Computed properties of Ba2Rh2Zn (Immm)

The starting structure is a calculated one from the Open Quantum Materials Database.

r2SCAN: meta-GGA DFT, gave the structure
HSE06: hybrid DFT, relaxed for itself

Computing times, on virtual CPUs of a shared AMD EPYC server
Method | k-points | One run
r2SCAN | 10×10×10 | 2.5 min on 1 CPU
r2SCAN+SOC | 10×10×10 | 2 min on 2 CPUs
HSE06 | 8×8×8 | 49 s on 8 CPUs
HISS | 8×8×8 | 38 s on 8 CPUs
One run is the wall time to compute the 5-atom cell from scratch, at fixed geometry with those k-points, plus any analysis of its bands, orbitals and charges, which differs between methods.

The plasma energy is the unscreened one, from the bands' slopes on the Fermi surface, which was sampled on a fine grid of its own, and not on the k-mesh. It is not the plasmon's energy, which is shifted by transitions between bands. Among metals that have been measured, Drude fits to optical data mostly come within 10% of such values for simple and noble metals. They are up to about 40% lower for transition metals and their compounds, and lower still for strongly correlated ones. The mean over directions is a root mean square. The resistivity is only the part that phonons cause in a perfect, ordered crystal, by the Boltzmann equation with harmonic phonons and no thermal expansion. In tests, half of 74 compounds measured 1.1 to 2 times r2SCAN's value, or 1.2 to 2.1 times PBEsol's, in part from their defects. A quarter measured more, carbides often several times as much, and a few about a third less than was computed. The mean over directions is the inverse of the mean conductivity, and is near a polycrystal's value. HSE06 tends to make a metal's bands too wide and its moments too large, so a GGA is often nearer to measurement.

data_Ba2Rh2Zn
_symmetry_space_group_name_H-M 'Immm'
_symmetry_Int_Tables_number 71
_cell_length_a 4.229
_cell_length_b 6.077
_cell_length_c 9.594
_cell_angle_alpha 90
_cell_angle_beta 90
_cell_angle_gamma 90
loop_
_atom_site_label
_atom_site_fract_x
_atom_site_fract_y
_atom_site_fract_z
Zn1 0.5 0 0
Rh1 0 0.2348 0
Ba1 0 0 0.3079

At 0 K, r2SCAN finds no imaginary vibration in a supercell of 320 atoms.

Method | Formation energy (eV/atom) | Volume per atom (Å³) | Resistivity from phonons at 300 K (mean over directions), in μΩ cm | Drude plasma energy (mean over directions), in eV
r2SCAN | −0.318 | 24.66 | 27.7 | 3.51
HSE06 | −0.371 | 24.70 | n/a | n/a

It has no band gap in r2SCAN. It has none in HSE06 or HISS either.